Crystal record: Au4Cd2Sn3BiSb2 (I-42m)

This crystal was derived from Au2InSn2Sb (P-4m2; itself made from AuIn2 by substitution) by replacing 25% of the Sn by Bi in an ordered pattern, then replacing In by Cd.

Method
r2SCAN: meta-GGA DFT (our DFT code), gave the structure
PBEsol: plane-wave DFT (our DFT code), relaxed for itself
MACE-MPA-0: machine-learned potential, relaxed for itself

Computing times, on virtual CPUs of a shared AMD EPYC server
Method | k-points | One run
r2SCAN (our DFT code) | 6×6×6 | 2.5 min on 1 CPU
PBEsol (our DFT code) | 6×6×6 | 87 s on 1 CPU
MS1 (VASP) | 6×6×6 | not given
r2SCAN+SOC (our DFT code) | 6×6×6 | 94 s on 6 CPUs
HSE06 (our DFT code) | 6×6×6 | 69 s on 16 CPUs
MACE-MPA-0 | n/a | under 1 s on 1 CPU
One run is the wall time to compute the 12-atom cell from scratch, at fixed geometry with those k-points, plus any analysis of its bands, orbitals and charges, which differs between methods.

The density of states is a broadened average over interpolated bands, and can be 20% or more from the value at the Fermi level itself.

Structure
The crystal is tetragonal (I-42m). Its primitive cell in extended XYZ format, in Å:
12
Lattice="-4.7422 4.7422 0 -4.7422 -4.7422 0 4.7422 0 6.7129" pbc="T T T"
Cd 0 0 0
Cd -4.742 0 0
Bi -2.371 -2.371 3.356
Sn -2.371 2.371 3.356
Sn -2.371 -2.371 0.028
Sn -2.371 -2.371 6.685
Sb 0 0 3.356
Sb -4.742 0 3.356
Au 2.371 -0.072 5.125
Au -2.371 0.072 5.125
Au -4.814 -2.371 1.588
Au -4.67 2.371 1.588

Stability
At 0 K, r2SCAN finds no imaginary vibration at the zone centre.

Properties
Property | Method and value
Formation energy (eV/atom) | r2SCAN gives −0.058, PBEsol gives −0.105, MACE-MPA-0 gives −0.116
Volume per atom (Å³) | r2SCAN gives 25.16, PBEsol gives 24.58, MACE-MPA-0 gives 25.84
Bulk modulus (GPa) | PBEsol gives 79, MACE-MPA-0 gives 62
Density of states within 0.4 eV of E_F (states/eV per atom) | r2SCAN gives 0.35, PBEsol gives 0.37

It has no band gap in r2SCAN. It has none in HSE06 either. With 7×7×7 k-points in place of 6×6×6, r2SCAN gives a density of states within 0.4 eV of E_F of 0.32 states/eV per atom.